Relaxed structures: In6PAs5

In In6PAs5, a fraction x of the In atoms was replaced by Al. Every composition used one cell of 12 atoms with 6 of these sites, and the atoms and the lattice relaxed.

In6PAs5 (R3), relaxed in PBEsol (VASP):
{"group": "R3", "cell": {"a": 7.399, "c": 21.06}, "sites": [["As", "3a", 0, 0, 0.4601], ["As", "3a", 0, 0, 0.7905], ["As", "9b", 0.0025, 0.6691, 0.9582], ["In", "3a", 0, 0, 0.0027], ["In", "3a", 0, 0, 0.3352], ["In", "3a", 0, 0, 0.6652], ["In", "9b", 0.009, 0.669, 0.8327], ["P", "3a", 0, 0, 0.1248]]}

Al2In4PAs5 (P1), relaxed in HSE06 (VASP):
12
Lattice="3.6094 2.0913 6.8605 -3.6251 2.0843 6.8709 -0.0138 -4.1714 6.8644" pbc="T T T"
P 0.071 -0.09 2.662
In -0.024 -0.035 6.846
In -3.587 2.083 6.966
As -0.136 -0.017 9.459
In 1.214 2.102 10.235
In 1.194 -2.107 10.335
Al -2.448 0.025 10.286
As -2.323 -0.025 12.785
As 1.115 2.004 12.858
As 1.149 -1.984 12.966
Al -0.037 0.029 13.713
As 0.016 0.125 16.207

Al2In4PAs5 (P1), relaxed in PBEsol (VASP):
12
Lattice="3.6047 2.0887 6.8534 -3.6167 2.0815 6.862 -0.0123 -4.163 6.8555" pbc="T T T"
P 0.071 -0.083 2.661
In -0.022 -0.039 6.837
In -3.576 2.079 6.964
As -0.13 -0.016 9.449
In 1.216 2.104 10.217
In 1.196 -2.103 10.328
Al -2.445 0.028 10.273
As -2.319 -0.028 12.767
As 1.118 2.006 12.837
As 1.154 -1.984 12.954
Al -0.035 0.029 13.694
As 0.017 0.129 16.184

Al2In4PAs5 (P1), relaxed in r2SCAN (VASP):
12
Lattice="3.6101 2.0923 6.8676 -3.628 2.0851 6.8792 -0.0152 -4.1733 6.8722" pbc="T T T"
P 0.073 -0.093 2.668
In -0.025 -0.036 6.851
In -3.589 2.084 6.977
As -0.141 -0.018 9.468
In 1.211 2.103 10.245
In 1.193 -2.107 10.348
Al -2.451 0.024 10.299
As -2.322 -0.027 12.797
As 1.111 2.003 12.871
As 1.146 -1.982 12.982
Al -0.04 0.029 13.731
As 0.014 0.129 16.223

Al3In3PAs5 (P1), relaxed in PBEsol (VASP):
12
Lattice="3.5652 2.0513 6.776 -3.5758 2.0506 6.7818 -0.0059 -4.1187 6.784" pbc="T T T"
P 0.111 0.015 2.665
In 0.025 -0.034 6.769
In 0.014 -4.085 6.891
As -0.058 -0.122 9.378
Al -2.415 0.017 10.113
Al 1.174 -2.099 10.198
In 1.2 2.066 10.151
As -2.282 -0.039 12.583
As 1.154 -1.969 12.679
As 1.117 1.968 12.759
Al -0.041 -0.016 13.546
As -0.099 0.085 16.038

Al3In3PAs5 (P1), relaxed in r2SCAN (VASP):
12
Lattice="3.5697 2.0508 6.7866 -3.5816 2.0507 6.793 -0.0061 -4.1278 6.7978" pbc="T T T"
P 0.123 0.011 2.671
In 0.02 -0.036 6.779
In 0.012 -4.095 6.9
As -0.062 -0.134 9.393
Al -2.413 0.01 10.14
Al 1.176 -2.104 10.216
In 1.201 2.061 10.165
As -2.282 -0.043 12.608
As 1.148 -1.971 12.699
As 1.111 1.959 12.778
Al -0.042 -0.019 13.572
As -0.101 0.083 16.067

Al5InPAs5 (R3), relaxed in PBEsol (VASP):
{"group": "R3", "cell": {"a": 6.973, "c": 19.888}, "sites": [["Al", "3a", 0, 0, 0.3332], ["Al", "3a", 0, 0, 0.6681], ["Al", "9b", 0.0024, 0.6745, 0.1659], ["As", "3a", 0, 0, 0.4572], ["As", "3a", 0, 0, 0.7929], ["As", "9b", 0.0169, 0.6825, 0.2897], ["In", "3a", 0, 0, 0.0024], ["P", "3a", 0, 0, 0.1304]]}

Al5InPAs5 (R3), relaxed in r2SCAN (VASP):
{"group": "R3", "cell": {"a": 6.973, "c": 19.899}, "sites": [["Al", "3a", 0, 0, 0.3332], ["Al", "3a", 0, 0, 0.6681], ["Al", "9b", 0.0027, 0.6744, 0.166], ["As", "3a", 0, 0, 0.4571], ["As", "3a", 0, 0, 0.7928], ["As", "9b", 0.0179, 0.6835, 0.2897], ["In", "3a", 0, 0, 0.0022], ["P", "3a", 0, 0, 0.1305]]}

Al6PAs5 (R3), relaxed in PBEsol (VASP):
{"group": "R3", "cell": {"a": 6.899, "c": 19.638}, "sites": [["Al", "3a", 0, 0, 0.0029], ["Al", "3a", 0, 0, 0.3348], ["Al", "3a", 0, 0, 0.6654], ["Al", "9b", 0.0092, 0.6685, 0.8326], ["As", "3a", 0, 0, 0.4598], ["As", "3a", 0, 0, 0.7908], ["As", "9b", 0.0001, 0.6644, 0.6249], ["P", "3a", 0, 0, 0.1249]]}

Al6PAs5 (R3), relaxed in r2SCAN (VASP):
{"group": "R3", "cell": {"a": 6.893, "c": 19.638}, "sites": [["Al", "3a", 0, 0, 0.3343], ["Al", "3a", 0, 0, 0.6654], ["Al", "3a", 0, 0, 0.9973], ["Al", "9b", 0.0015, 0.6752, 0.834], ["As", "3a", 0, 0, 0.2091], ["As", "3a", 0, 0, 0.5405], ["As", "9b", 0.002, 0.6686, 0.7085], ["P", "3a", 0, 0, 0.8751]]}
